Relaxed structures: V

One point defect at a time was put into pure V: V vacancy (12-fold site); O interstitial. The perfect cell has 32 atoms. Its lattice was held, and the atoms relaxed.

A neutral V vacancy (12-fold site) in V (Pm-3n), 32-atom cell, relaxed in r2SCAN:
{"group": "Im-3", "cell": {"a": 9.528}, "sites": [["V", "6b", 0, 0, 0.5], ["V", "8c", 0.25, 0.25, 0.25], ["V", "24g", 0, 0.1205, 0.2513], ["V", "24g", 0, 0.3715, 0.2526]]}

A neutral V vacancy (12-fold site) in V (Pm-3n), 32-atom cell, relaxed in PBEsol:
{"group": "Im-3", "cell": {"a": 9.456}, "sites": [["V", "6b", 0, 0, 0.5], ["V", "8c", 0.25, 0.25, 0.25], ["V", "24g", 0, 0.1205, 0.2507], ["V", "24g", 0, 0.3717, 0.2525]]}

A neutral O interstitial in V (Pm-3n), 32-atom cell, relaxed in r2SCAN:
33
Lattice="4.7638 4.7638 4.7638 -4.7638 4.7638 -4.7638 -4.7638 4.7638 4.7638" pbc="T T T"
V -3.609 4.727 -2.381
V -4.764 7.181 -1.227
V -2.582 5.953 -0.198
V -2.504 3.535 -0.12
V -7.218 8.337 -0.072
V -2.504 8.375 -0.123
V -0.089 4.815 0.017
V 0.031 2.446 1.155
O -1.227 5.955 1.154
V -4.729 7.211 1.156
V 0.128 7.308 1.156
V -2.365 7.093 2.295
V -3.645 4.681 2.431
V 1.191 4.678 2.428
V -5.99 9.467 2.419
V -3.609 9.477 2.396
V -1.228 9.454 2.406
V -1.227 4.601 2.508
V -4.749 7.197 3.537
V -4.714 11.996 3.499
V 0.05 7.23 3.575
V -2.485 5.955 4.663
V 2.272 5.954 4.654
V -2.469 8.337 4.676
V -2.489 10.718 4.663
V -0.125 4.853 4.823
V 4.637 4.858 4.812
V -0.135 9.614 4.815
V 0.038 7.22 5.919
V -2.327 7.061 7.016
V 2.435 7.05 7.021
V -2.32 11.823 7.023
V -1.227 9.458 7.179

A neutral O interstitial in V (Pm-3n), 32-atom cell, relaxed in PBEsol:
33
Lattice="4.7282 4.7282 4.7282 -4.7282 4.7282 -4.7282 -4.7282 4.7282 4.7282" pbc="T T T"
V -3.582 4.704 -2.376
V -4.74 7.117 -1.218
V -2.564 5.91 -0.2
V -2.475 3.507 -0.104
V -7.152 8.274 -0.06
V -2.467 8.313 -0.111
V -0.088 4.78 0.016
V 0.016 2.424 1.144
O -1.218 5.91 1.146
V -4.706 7.145 1.149
V 0.128 7.257 1.146
V -2.348 7.04 2.276
V -3.621 4.652 2.396
V 1.185 4.661 2.404
V -5.944 9.404 2.387
V -3.582 9.41 2.375
V -1.22 9.398 2.381
V -1.218 4.565 2.492
V -4.718 7.138 3.51
V 0.04 7.16 3.549
V -4.697 11.896 3.471
V -2.452 5.913 4.633
V 2.273 5.91 4.637
V -2.446 8.274 4.646
V -2.458 10.636 4.64
V -0.102 4.797 4.778
V 4.624 4.814 4.759
V -0.121 9.523 4.762
V 0.02 7.148 5.874
V -2.331 7.026 6.971
V 2.394 7.007 6.988
V -2.315 11.751 6.99
V -1.218 9.4 7.113
